Relaxed structures: LiNbNCl

Superlattices of LiNbNCl and LiTaNCl were built with (0001) interfaces. Each has n planes of Nb and then n of Ta, and n was varied. Indices refer to the conventional cell of the ordered crystal (P-6m2). Each stands free: its atoms and lattice relaxed, so the two kinds of layer share one in-plane lattice. The two pure crystals are given unstrained, in the same structure.

LiNbNCl (P-6m2), relaxed in PBEsol:
{"group": "P-6m2", "cell": {"a": 3.058, "c": 13.047}, "sites": [["Cl", "2g", 0, 0, 0.1404], ["Li", "2i", "2/3", "1/3", 0.3303], ["N", "2h", "1/3", "2/3", 0.4035], ["Nb", "1b", 0, 0, 0.5], ["Nb", "1c", "1/3", "2/3", 0]]}

Li2TaNbN2Cl2 (P-6m2), 3 + 3 superlattice, relaxed in PBEsol:
{"group": "P-6m2", "cell": {"a": 3.05, "c": 39.408}, "sites": [["Cl", "2g", 0, 0, 0.0468], ["Cl", "2g", 0, 0, 0.2872], ["Cl", "2g", 0, 0, 0.3803], ["Li", "2i", "2/3", "1/3", 0.1121], ["Li", "2i", "2/3", "1/3", 0.2249], ["Li", "2i", "2/3", "1/3", 0.4437], ["N", "2h", "1/3", "2/3", 0.1361], ["N", "2h", "1/3", "2/3", 0.2002], ["N", "2h", "1/3", "2/3", 0.468], ["Nb", "1b", 0, 0, 0.5], ["Nb", "2h", "1/3", "2/3", 0.3338], ["Ta", "1c", "1/3", "2/3", 0], ["Ta", "2g", 0, 0, 0.1683]]}
